Relaxed structures: Hf2ZrMoPb2

Films of Hf2ZrMoPb2 with (001) faces were cut to different thicknesses. Each has the bulk's composition, and bare surfaces. Indices refer to the conventional cell of the ordered crystal (Immm). The in-plane lattice was held at the bulk's, and all atoms relaxed.

The (001) surface of Hf2ZrMoPb2 (Immm), 7.6 Å film, relaxed in PBEsol:
6
Lattice="4.6182 0 0 0 3.727 0 0 0 17.6894" pbc="T T F"
Pb 2.308 1.864 6.308
Hf 4.618 0 6.759
Zr 2.309 0 8.845
Mo 0 1.864 8.845
Hf 0.001 0 10.931
Pb 2.31 1.864 11.381

The (001) surface of Hf2ZrMoPb2 (Immm), 15.1 Å film, relaxed in PBEsol:
12
Lattice="4.6182 0 0 0 3.727 0 0 0 25.2481" pbc="T T F"
Pb 2.306 1.864 6.288
Hf 4.615 0 6.774
Zr 2.306 0 8.82
Mo 4.615 1.864 8.876
Hf 4.615 0 11.074
Pb 2.306 1.864 11.178
Pb 0.003 0 14.07
Hf 2.312 1.864 14.174
Mo 2.312 0 16.372
Zr 0.003 1.864 16.428
Hf 2.312 1.864 18.474
Pb 0.003 0 18.96

The (001) surface of Hf2ZrMoPb2 (Immm), 22.7 Å film, relaxed in PBEsol:
18
Lattice="4.6182 0 0 0 3.727 0 0 0 32.8068" pbc="T T F"
Pb 2.304 1.864 6.286
Hf 4.613 0 6.777
Zr 2.304 0 8.823
Mo 4.613 1.864 8.88
Hf 4.613 0 11.074
Pb 2.304 1.864 11.185
Pb 0 0 14.061
Hf 2.309 1.864 14.185
Mo 2.309 0 16.403
Zr 0 1.864 16.403
Hf 2.309 1.864 18.622
Pb 0 0 18.746
Pb 2.314 1.864 21.622
Hf 0.005 0 21.733
Mo 0.005 1.864 23.927
Zr 2.314 0 23.984
Hf 0.005 0 26.03
Pb 2.314 1.864 26.521
